Relaxed structures: BaMnO3

Biaxial strain was applied to BaMnO3 in the (10-10) plane. Positive strain is tensile. The atoms and the rest of the lattice relaxed, so that the only stress is the imposed one.

BaMnO3 (P63/mmc), -2% biaxial strain in the (10-10) plane, spin-polarized, not the ground state, relaxed in PBEsol (VASP):
{"group": "Cmcm", "cell": {"a": 5.558, "b": 9.949, "c": 4.755}, "sites": [["Ba", "4c", 0, 0.3328, 0.25], ["Mn", "4a", 0, 0, 0], ["O", "4c", 0, 0.1493, 0.75], ["O", "8g", 0.2302, 0.0749, 0.25]]}

BaMnO3 (P63/mmc), -1% biaxial strain in the (10-10) plane, spin-polarized, not the ground state, relaxed in PBEsol (VASP):
{"group": "Cmcm", "cell": {"a": 5.615, "b": 9.879, "c": 4.804}, "sites": [["Ba", "4c", 0, 0.3331, 0.25], ["Mn", "4a", 0, 0, 0], ["O", "4c", 0, 0.1487, 0.75], ["O", "8g", 0.2261, 0.0744, 0.25]]}

BaMnO3 (P63/mmc), +1% biaxial strain in the (10-10) plane, spin-polarized, not the ground state, relaxed in PBEsol (VASP):
{"group": "Cmcm", "cell": {"a": 5.728, "b": 9.77, "c": 4.901}, "sites": [["Ba", "4c", 0, 0.3335, 0.25], ["Mn", "4a", 0, 0, 0], ["O", "4c", 0, 0.1493, 0.75], ["O", "8g", 0.221, 0.0746, 0.25]]}

BaMnO3 (P63/mmc), +2% biaxial strain in the (10-10) plane, spin-polarized, not the ground state, relaxed in PBEsol (VASP):
{"group": "Cmcm", "cell": {"a": 5.785, "b": 9.719, "c": 4.949}, "sites": [["Ba", "4c", 0, 0.3337, 0.25], ["Mn", "4a", 0, 0, 0], ["O", "4c", 0, 0.1496, 0.75], ["O", "8g", 0.2186, 0.0746, 0.25]]}

BaMnO3 (P63/mmc), +2% biaxial strain in the (10-10) plane, other dimensions held, spin-polarized, not the ground state, relaxed in PBEsol (VASP):
{"group": "Cmcm", "cell": {"a": 5.785, "b": 9.823, "c": 4.949}, "sites": [["Ba", "4c", 0, 0.3334, 0.25], ["Mn", "4a", 0, 0, 0], ["O", "4c", 0, 0.1483, 0.75], ["O", "8g", 0.2186, 0.0741, 0.25]]}
